Relaxed structures: In2Ga2AlP5

The Al and Ga atoms of In2Ga2AlP5 were arranged in different patterns on the sites that they share. All patterns used one cell of 20 atoms with 6 of these sites, and the atoms and the lattice relaxed.

In2Ga2AlP5 (C2), Imm2 order, relaxed in r2SCAN (VASP):
{"group": "C2", "cell": {"a": 5.623, "b": 28.32, "c": 3.974, "beta": 134.96}, "sites": [["Al", "2b", 0, 0.803, 0.5], ["Ga", "2b", 0, 0.3969, 0.5], ["Ga", "2b", 0, 0.6, 0.5], ["In", "2b", 0, 0.2016, 0.5], ["In", "2b", 0, 0.9984, 0.5], ["P", "2a", 0, 0.0536, 0], ["P", "2a", 0, 0.2569, 0], ["P", "2a", 0, 0.4434, 0], ["P", "2a", 0, 0.6465, 0], ["P", "2a", 0, 0.8498, 0]]}

In2Ga2AlP5 (started in C2), Imm2 order, relaxed in PBEsol (VASP) (doubtful: it relaxed to a cell whose proportions differ from the given one's by over 8%):
{"group": "Imm2", "cell": {"a": 3.962, "b": 3.967, "c": 28.204}, "sites": [["Al", "2b", 0, 0.5, 0.1971], ["Ga", "2b", 0, 0.5, 0.4], ["Ga", "2b", 0, 0.5, 0.6029], ["In", "2b", 0, 0.5, 0.0015], ["In", "2b", 0, 0.5, 0.7986], ["P", "2a", 0, 0, 0.0565], ["P", "2a", 0, 0, 0.2434], ["P", "2a", 0, 0, 0.4464], ["P", "2a", 0, 0, 0.65], ["P", "2a", 0, 0, 0.8536]]}

In2Ga2AlP5 (C222), relaxed in PBEsol (VASP) (doubtful: it relaxed to a cell whose proportions differ from the given one's by over 8%):
{"group": "C222", "cell": {"a": 5.608, "b": 28.213, "c": 5.607}, "sites": [["Al", "4g", 0, 0.2971, 0], ["Ga", "2b", 0, 0.5, 0], ["Ga", "2d", 0, 0, 0.5], ["Ga", "4h", 0, 0.203, 0.5], ["In", "4g", 0, 0.1014, 0], ["In", "4h", 0, 0.3985, 0.5], ["P", "4k", 0.25, 0.25, 0.7493], ["P", "8l", 0.2493, 0.1565, 0.2501], ["P", "8l", 0.2498, 0.4536, 0.75]]}

In2Ga2AlP5 (C2), C2 order, relaxed in PBEsol (VASP) (doubtful: it relaxed to a cell whose proportions differ from the given one's by over 8%):
{"group": "C2", "cell": {"a": 5.607, "b": 28.204, "c": 5.607, "beta": 90.04}, "sites": [["Al", "2a", 0, 0.5999, 0], ["Al", "2a", 0, 0.8029, 0], ["Ga", "2a", 0, 0.3969, 0], ["Ga", "2b", 0, 0.1, 0.5], ["Ga", "2b", 0, 0.3031, 0.5], ["Ga", "2b", 0, 0.897, 0.5], ["In", "2a", 0, 0.2015, 0], ["In", "2a", 0, 0.9985, 0], ["In", "2b", 0, 0.4983, 0.5], ["In", "2b", 0, 0.7015, 0.5], ["P", "4c", 0.2496, 0.2566, 0.2504], ["P", "4c", 0.2497, 0.35, 0.7496], ["P", "4c", 0.2498, 0.0535, 0.2505], ["P", "4c", 0.2498, 0.1464, 0.7499], ["P", "4c", 0.2498, 0.9434, 0.7505]]}

In2Ga2AlP5 (F222), relaxed in r2SCAN (VASP):
{"group": "F222", "cell": {"a": 5.619, "b": 5.621, "c": 28.298}, "sites": [["Al", "4b", 0, 0, 0.5], ["Ga", "8g", 0, 0, 0.2969], ["In", "8g", 0, 0, 0.1015], ["P", "4d", 0.25, 0.25, 0.75], ["P", "8h", 0.25, 0.25, 0.1567], ["P", "8h", 0.25, 0.25, 0.5462]]}

In2Ga2AlP5 (started in F222), relaxed in PBEsol (VASP) (doubtful: it relaxed to a cell whose proportions differ from the given one's by over 8%):
{"group": "I-4m2", "cell": {"a": 3.965, "c": 28.194}, "sites": [["Al", "2b", 0, 0, 0.5], ["Ga", "4e", 0, 0, 0.2969], ["In", "4e", 0, 0, 0.1017], ["P", "2c", 0, 0.5, 0.25], ["P", "4f", 0, 0.5, 0.0465], ["P", "4f", 0, 0.5, 0.6567]]}
